Computed properties of Ge2SSeTe2 (Imm2)

This crystal was built from Sn2SSeTe2 (C2; itself made from SnS2 by substitution) by replacing Sn by Zr, then replacing Zr by Ge.

Method
Our DFT code relaxed the cell in PBEsol, with our DFT code's soft PAW datasets, plane waves to 420 eV, Gaussian smearing of 0.1 eV. That geometry also served for the hybrid HSE06 (VASP). A copy was also relaxed with the machine-learned potential MACE-MPA-0 and N12 (VASP).

Computing times, on virtual CPUs of a shared AMD EPYC server
Method | k-points | One run
PBEsol (our DFT code) | 10×10×10 | 1.7 min on 1 CPU
N12 (VASP) | 10×10×10 | not given
HSE06 (VASP) | 10×10×10 | not given
MACE-MPA-0 | n/a | under 1 s on 1 CPU
One run is the wall time to compute the 6-atom cell from scratch, at fixed geometry with those k-points, plus any analysis of its bands, orbitals and charges, which differs between methods. HSE06 (VASP) takes its exact exchange from every second k-point along each axis.

The cell's proportions changed by 23% as it relaxed. The formation energy's elemental references include the S8 molecule. HSE06 tends to make a metal's bands too wide and its moments too large, so a GGA is often nearer to measurement. N12 is a nonseparable gradient functional of the Minnesota family, fitted to molecules and solids. The density of states is a broadened average over interpolated bands, and can be 20% or more from the value at the Fermi level itself.

Structure
{"space_group": "Imm2 (No. 44)", "abc_angstrom": [3.325, 12.927, 6.589], "angles": [90, 90, 90], "sites": [["S", "2a", 0, 0, 0.9925], ["Se", "2b", 0.5, 0, 0.4692], ["Ge", "4d", 0, 0.38, 0.6591], ["Te", "4d", 0, 0.2968, 0.235]]}

Stability
At 0 K, PBEsol finds it unstable against strain. In PBEsol it is unstable against its elements.

Properties
Method | Formation energy (eV/atom) | Volume per atom (Å³) | Density of states at E_F (states/eV per atom) | Highest phonon at Γ (cm⁻¹)
PBEsol | 0.026 | 23.60 | 0.55 | 243
HSE06 | n/a | n/a | 0.42 | n/a
MACE-MPA-0 | 0.024 | 25.54 | n/a | 224
N12 | 0.071 | 24.00 | 0.58 | n/a

It has no band gap in PBEsol, and the states at the Fermi level are mainly Te p and Se p. It has none in HSE06 either. r2SCAN in our DFT code has no result, as its relaxation didn't settle in 14 steps. The hybrid HSE06 in our DFT code has no result, as its relaxation didn't settle in 14 steps.